Relaxed structures: ZnSe

In ZnSe, every Zn atom was replaced by Mg, Cd or Hg. Each began in the structure of ZnSe, and the atoms and the lattice relaxed within its symmetry.

ZnSe (R3m), relaxed in r2SCAN (VASP):
{"group": "R3m", "cell": {"a": 4.003, "c": 39.335}, "sites": [["Se", "3a", 0, 0, 0.0624], ["Se", "3a", 0, 0, 0.2293], ["Se", "3a", 0, 0, 0.4791], ["Se", "3a", 0, 0, 0.6459], ["Zn", "3a", 0, 0, 0], ["Zn", "3a", 0, 0, 0.1668], ["Zn", "3a", 0, 0, 0.4166], ["Zn", "3a", 0, 0, 0.5835]]}

ZnSe (R3m), relaxed in N12 (VASP):
{"group": "R3m", "cell": {"a": 3.991, "c": 39.199}, "sites": [["Se", "3a", 0, 0, 0.3541], ["Se", "3a", 0, 0, 0.5208], ["Se", "3a", 0, 0, 0.7707], ["Se", "3a", 0, 0, 0.9376], ["Zn", "3a", 0, 0, 0.4166], ["Zn", "3a", 0, 0, 0.5833], ["Zn", "3a", 0, 0, 0.8332], ["Zn", "3a", 0, 0, 0]]}

MgSe (R3m), relaxed in r2SCAN (VASP):
{"group": "R3m", "cell": {"a": 4.207, "c": 41.002}, "sites": [["Mg", "3a", 0, 0, 0.1666], ["Mg", "3a", 0, 0, 0.4167], ["Mg", "3a", 0, 0, 0.5831], ["Mg", "3a", 0, 0, 0.9999], ["Se", "3a", 0, 0, 0.0627], ["Se", "3a", 0, 0, 0.2293], ["Se", "3a", 0, 0, 0.4795], ["Se", "3a", 0, 0, 0.6459]]}

MgSe (R3m), relaxed in PBEsol (VASP):
{"group": "R3m", "cell": {"a": 4.208, "c": 40.935}, "sites": [["Mg", "3a", 0, 0, 0.0002], ["Mg", "3a", 0, 0, 0.417], ["Mg", "3a", 0, 0, 0.5833], ["Mg", "3a", 0, 0, 0.8335], ["Se", "3a", 0, 0, 0.3541], ["Se", "3a", 0, 0, 0.5205], ["Se", "3a", 0, 0, 0.7707], ["Se", "3a", 0, 0, 0.9373]]}

MgSe (R3m), relaxed in N12 (VASP):
{"group": "R3m", "cell": {"a": 4.18, "c": 40.704}, "sites": [["Mg", "3a", 0, 0, 0.1666], ["Mg", "3a", 0, 0, 0.4169], ["Mg", "3a", 0, 0, 0.5829], ["Mg", "3a", 0, 0, 0.9999], ["Se", "3a", 0, 0, 0.0628], ["Se", "3a", 0, 0, 0.2293], ["Se", "3a", 0, 0, 0.4796], ["Se", "3a", 0, 0, 0.6458]]}

CdSe (R3m), relaxed in r2SCAN (VASP):
{"group": "R3m", "cell": {"a": 4.342, "c": 42.509}, "sites": [["Cd", "3a", 0, 0, 0], ["Cd", "3a", 0, 0, 0.4167], ["Cd", "3a", 0, 0, 0.5833], ["Cd", "3a", 0, 0, 0.8333], ["Se", "3a", 0, 0, 0.3541], ["Se", "3a", 0, 0, 0.5207], ["Se", "3a", 0, 0, 0.7707], ["Se", "3a", 0, 0, 0.9375]]}

CdSe (R3m), relaxed in N12 (VASP):
{"group": "R3m", "cell": {"a": 4.32, "c": 42.297}, "sites": [["Cd", "3a", 0, 0, 0.1667], ["Cd", "3a", 0, 0, 0.4167], ["Cd", "3a", 0, 0, 0.5833], ["Cd", "3a", 0, 0, 0.9999], ["Se", "3a", 0, 0, 0.0625], ["Se", "3a", 0, 0, 0.2293], ["Se", "3a", 0, 0, 0.4793], ["Se", "3a", 0, 0, 0.6459]]}

HgSe (R3m), relaxed in r2SCAN (VASP):
{"group": "R3m", "cell": {"a": 4.38, "c": 42.925}, "sites": [["Hg", "3a", 0, 0, 0.1667], ["Hg", "3a", 0, 0, 0.4166], ["Hg", "3a", 0, 0, 0.5834], ["Hg", "3a", 0, 0, 0], ["Se", "3a", 0, 0, 0.0625], ["Se", "3a", 0, 0, 0.2293], ["Se", "3a", 0, 0, 0.4792], ["Se", "3a", 0, 0, 0.6459]]}

HgSe (R3m), relaxed in PBEsol (VASP):
{"group": "R3m", "cell": {"a": 4.348, "c": 42.58}, "sites": [["Hg", "3a", 0, 0, 0.1667], ["Hg", "3a", 0, 0, 0.4166], ["Hg", "3a", 0, 0, 0.5834], ["Hg", "3a", 0, 0, 0], ["Se", "3a", 0, 0, 0.0625], ["Se", "3a", 0, 0, 0.2293], ["Se", "3a", 0, 0, 0.4793], ["Se", "3a", 0, 0, 0.6459]]}

HgSe (R3m), relaxed in N12 (VASP):
{"group": "R3m", "cell": {"a": 4.375, "c": 42.87}, "sites": [["Hg", "3a", 0, 0, 0.1667], ["Hg", "3a", 0, 0, 0.4166], ["Hg", "3a", 0, 0, 0.5834], ["Hg", "3a", 0, 0, 0], ["Se", "3a", 0, 0, 0.0625], ["Se", "3a", 0, 0, 0.2293], ["Se", "3a", 0, 0, 0.4792], ["Se", "3a", 0, 0, 0.6459]]}
